Relaxed structures: Ru3CuAl8

In Ru3CuAl8, a fraction x of the Cu atoms was replaced by Rh. Every composition used one cell of 24 atoms with 2 of these sites, and the atoms and the lattice relaxed.

Ru3CuAl8 (C2/m), relaxed in r2SCAN (VASP):
{"group": "C2/m", "cell": {"a": 9.962, "b": 8.352, "c": 4.443, "beta": 116.4}, "sites": [["Al", "4g", 0, 0.3425, 0], ["Al", "4h", 0, 0.1566, 0.5], ["Al", "8j", 0.248, 0.1606, 0.2479], ["Cu", "2d", 0, 0.5, 0.5], ["Ru", "2a", 0, 0, 0], ["Ru", "4i", 0.2455, 0, 0.7452]]}

Ru3CuAl8 (C2/m), relaxed in PBEsol (GPAW):
{"group": "C2/m", "cell": {"a": 9.999, "b": 8.327, "c": 4.459, "beta": 116.44}, "sites": [["Al", "4g", 0, 0.3425, 0], ["Al", "4h", 0, 0.157, 0.5], ["Al", "8j", 0.2479, 0.1606, 0.2478], ["Cu", "2d", 0, 0.5, 0.5], ["Ru", "2a", 0, 0, 0], ["Ru", "4i", 0.2449, 0, 0.7448]]}

Ru6CuRhAl16 (C2/m), relaxed in PBEsol (GPAW):
{"group": "C2/m", "cell": {"a": 9.941, "b": 8.385, "c": 8.892, "beta": 116.51}, "sites": [["Al", "4g", 0, 0.1553, 0], ["Al", "4h", 0, 0.1586, 0.5], ["Al", "8j", 0.0015, 0.3413, 0.7528], ["Al", "8j", 0.2464, 0.1613, 0.3732], ["Al", "8j", 0.2491, 0.3407, 0.1246], ["Cu", "2b", 0, 0.5, 0], ["Rh", "2d", 0, 0.5, 0.5], ["Ru", "4i", 0.0028, 0, 0.751], ["Ru", "4i", 0.2471, 0, 0.1265], ["Ru", "4i", 0.2482, 0, 0.6208]]}

Ru3RhAl8 (C2/m), relaxed in r2SCAN (VASP):
{"group": "C2/m", "cell": {"a": 9.901, "b": 8.412, "c": 4.432, "beta": 116.51}, "sites": [["Al", "4g", 0, 0.3405, 0], ["Al", "4h", 0, 0.1584, 0.5], ["Al", "8j", 0.2484, 0.1605, 0.2483], ["Rh", "2d", 0, 0.5, 0.5], ["Ru", "2a", 0, 0, 0], ["Ru", "4i", 0.2478, 0, 0.7475]]}

Ru3RhAl8 (C2/m), relaxed in PBEsol (GPAW):
{"group": "C2/m", "cell": {"a": 9.924, "b": 8.399, "c": 4.443, "beta": 116.48}, "sites": [["Al", "4g", 0, 0.3404, 0], ["Al", "4h", 0, 0.1584, 0.5], ["Al", "8j", 0.2484, 0.1605, 0.2482], ["Rh", "2d", 0, 0.5, 0.5], ["Ru", "2a", 0, 0, 0], ["Ru", "4i", 0.2479, 0, 0.7474]]}
